Relaxed structures: Ba2CaWO6

In Ba2CaWO6, a fraction x of the Ba atoms was replaced by Sr. Every composition used one cell of 10 atoms with 2 of these sites, and the atoms and the lattice relaxed.

Ba2CaWO6 (I4/m), relaxed in r2SCAN (VASP):
{"group": "I4/m", "cell": {"a": 5.937, "c": 8.464}, "sites": [["Ba", "4d", 0, 0.5, 0.25], ["Ca", "2a", 0, 0, 0], ["O", "4e", 0, 0, 0.2715], ["O", "8h", 0.1973, 0.2589, 0.5], ["W", "2b", 0, 0, 0.5]]}

BaSrCaWO6 (I-4), relaxed in PBEsol (VASP):
{"group": "I-4", "cell": {"a": 5.804, "c": 8.41}, "sites": [["Ba", "2c", 0, 0.5, 0.25], ["Ca", "2a", 0, 0, 0], ["O", "4e", 0, 0, 0.2696], ["O", "8g", 0.1724, 0.2835, 0.511], ["Sr", "2d", 0, 0.5, 0.75], ["W", "2b", 0, 0, 0.5]]}

Sr2CaWO6 (I4/m), unstable to distortion according to a learned potential, relaxed in r2SCAN (VASP):
{"group": "I4/m", "cell": {"a": 5.769, "c": 8.381}, "sites": [["Ca", "2a", 0, 0, 0], ["O", "4e", 0, 0, 0.2693], ["O", "8h", 0.1631, 0.2914, 0.5], ["Sr", "4d", 0, 0.5, 0.25], ["W", "2b", 0, 0, 0.5]]}

Sr2CaWO6 (I4/m), unstable to distortion according to a learned potential, relaxed in PBEsol (VASP):
{"group": "I4/m", "cell": {"a": 5.735, "c": 8.342}, "sites": [["Ca", "2a", 0, 0, 0], ["O", "4e", 0, 0, 0.2685], ["O", "8h", 0.1616, 0.2944, 0.5], ["Sr", "4d", 0, 0.5, 0.25], ["W", "2b", 0, 0, 0.5]]}
